Trigonal Y2H2ClI3 from first principles

The starting structure is a calculated one from the Open Quantum Materials Database.

How was it computed?
The geometry is from HSE06+D3 (VASP, 520 eV cutoff) under symmetry constraints. Values from r2SCAN+D3(BJ) (our DFT code) and the machine-learned potential MACE-MPA-0+D3(BJ) follow a separate relaxation.

Computing times, on virtual CPUs of a shared AMD EPYC server
Method | k-points | One run
HSE06+D3 (VASP) | 4×4×1 | not given
r2SCAN+D3(BJ) (our DFT code) | 8×8×2 | 38 s on 1 CPU
r2SCAN+rVV10 (VASP) | 8×8×2 | not given
MGGAC (VASP) | 8×8×2 | not given
Hartree-Fock (VASP) | 4×4×1 | not given
HSE06+BSE (VASP) | 9×9×2 | not given
MACE-MPA-0+D3(BJ) | n/a | under 1 s on 1 CPU
One run is the wall time to compute the 8-atom cell from scratch, at fixed geometry with those k-points, plus any analysis of its bands, orbitals and charges, which differs between methods. Semilocal runs correct the energies, forces and stresses of HSE06+D3 (VASP) for a coarse k-mesh, and a single run's time leaves them out. The time of a method with +BSE in its name includes its semilocal bands and screening, but not the run whose gap it borrows.

Spin-orbit coupling is left out of the properties listed below, though the crystal holds I. The formation energy's elemental references include the I2 molecule. HSE06+D3 (VASP): In tests on layered crystals, this functional mostly had a layer's own lattice within 1%, but put the layers 2 to 3% too far apart. The HSE06+D3 k-mesh is coarse, which can put its gap about 0.05 eV off.

What does the calculation predict?
Property | Method and value
Band gap (eV) | HSE06+D3 gives 3.97, r2SCAN+D3(BJ) gives 3.43
Formation energy (eV/atom) | r2SCAN+D3(BJ) gives −1.713, MACE-MPA-0+D3(BJ) gives −1.641
Volume per atom (Å³) | HSE06+D3 gives 25.25, r2SCAN+D3(BJ) gives 24.84, MACE-MPA-0+D3(BJ) gives 24.25
Bulk modulus (GPa) | MACE-MPA-0+D3(BJ) gives 28

In HSE06+D3 the gap is indirect. Hartree-Fock typically makes a semiconductor's gap 5.9 eV too wide. Hartree-Fock in the program VASP disagrees on the band gap, giving 10.17 eV. Excitons were added by the Bethe-Salpeter equation (HSE06+BSE, in VASP), on PBEsol bands moved rigidly to the gap of HSE06+D3. In tests, such excitons' binding energies lay up to 35% above those of published calculations. The ions are held still. In a polar crystal their screening weakens the real binding, at times severalfold if it is well under 1 eV. The equation's k-mesh and limited bands can put its refractive index 5% off, or 10% near the absorption edge. HSE06's gap is often 1 to 3 eV too narrow in a wide-gap crystal, and about 1 eV in a thin film, which puts the excitons too low by as much, and an index up to 15% too high. In HSE06+BSE, the lowest direct exciton's binding energy is 0.42 eV, the lowest bright exciton's energy is 3.73 eV and the mean refractive index at 589 nm is 2.48. The binding energy counts from the smallest direct gap, and that exciton is bright.

What is known of its stability?
At 0 K, rVV10 in our DFT code finds no imaginary vibration at the zone centre.

Where are the atoms?
Trigonal, P3m1 (No. 156), with a = 3.918 Å, c = 15.194 Å
H 1b (1/3, 2/3, 0.4837), 1c (2/3, 1/3, 0.0045)
Cl 1c (2/3, 1/3, 0.3715)
Y 1a (0, 0, 0.0047), 1a (0, 0, 0.4802)
I 1b (1/3, 2/3, 0.1439), 1b (1/3, 2/3, 0.8653), 1c (2/3, 1/3, 0.6208)